Relaxed structures: Ta7W

Biaxial strain was applied to Ta7W in the (001) plane. Positive strain is tensile. The atoms and the rest of the lattice relaxed, so that the only stress is the imposed one.

Ta7W (Im-3m), +1.5% biaxial strain in the (001) plane, relaxed in PBE (Quantum ESPRESSO):
{"group": "I4/mmm", "cell": {"a": 6.691, "c": 6.477}, "sites": [["Ta", "2b", 0, 0, 0.5], ["Ta", "4c", 0, 0.5, 0], ["Ta", "8f", 0.25, 0.25, 0.25], ["W", "2a", 0, 0, 0]]}

Ta7W (Im-3m), +3% biaxial strain in the (001) plane, relaxed in PBE (Quantum ESPRESSO):
{"group": "I4/mmm", "cell": {"a": 6.79, "c": 6.352}, "sites": [["Ta", "2b", 0, 0, 0.5], ["Ta", "4c", 0, 0.5, 0], ["Ta", "8f", 0.25, 0.25, 0.25], ["W", "2a", 0, 0, 0]]}

Ta7W (Im-3m), +4.5% biaxial strain in the (001) plane, relaxed in PBE (Quantum ESPRESSO):
{"group": "I4/mmm", "cell": {"a": 6.889, "c": 6.237}, "sites": [["Ta", "2b", 0, 0, 0.5], ["Ta", "4c", 0, 0.5, 0], ["Ta", "8f", 0.25, 0.25, 0.25], ["W", "2a", 0, 0, 0]]}

Ta7W (Im-3m), +4.5% biaxial strain in the (001) plane, other dimensions held, relaxed in PBE (Quantum ESPRESSO):
{"group": "I4/mmm", "cell": {"a": 6.889, "c": 6.592}, "sites": [["Ta", "2b", 0, 0, 0.5], ["Ta", "4c", 0, 0.5, 0], ["Ta", "8f", 0.25, 0.25, 0.25], ["W", "2a", 0, 0, 0]]}
